Relaxed structures: SnCuO2

Sheets with different numbers of (001) layers were taken from layered SnCuO2, stacked as in the bulk. Indices refer to the conventional cell of the ordered crystal (Cm). Each sheet stands free in vacuum, and its atoms and in-plane lattice relaxed.

A sheet of SnCuO2 (Cm), 1 layer, unstable to distortion according to a learned potential, relaxed in rev-vdW-DF2 (VASP):
8
Lattice="3.6167 -0.0017 0 -1.1748 3.4206 0 0 0 19.414" pbc="T T F"
Sn 0.499 2.225 6.509
O 2.249 0.975 7
O 0.199 2.439 8.661
Cu 2.51 0.789 8.846
Cu 0.123 2.493 10.578
O 2.606 0.721 10.762
O -0.133 2.677 12.424
Sn 2.908 0.505 12.914

A sheet of SnCuO2 (Cm), 2 layers, relaxed in rev-vdW-DF2 (VASP):
16
Lattice="3.6101 0.0027 0 -1.1686 3.4158 0 0 0 29.0001" pbc="T T F"
Sn 0.466 2.248 6.499
O 2.214 1 6.994
O 0.17 2.459 8.651
Cu 2.475 0.813 8.84
Cu 0.127 2.491 10.575
O 2.601 0.723 10.753
O -0.133 2.676 12.435
Sn 2.894 0.515 12.901
Sn 1.33 1.631 16.099
O 3.089 0.375 16.588
O 1.026 1.848 18.254
Cu 3.335 0.199 18.439
Cu 0.947 1.905 20.17
O 3.415 0.142 20.355
O 0.686 2.092 22.017
Sn -1.064 3.341 22.51
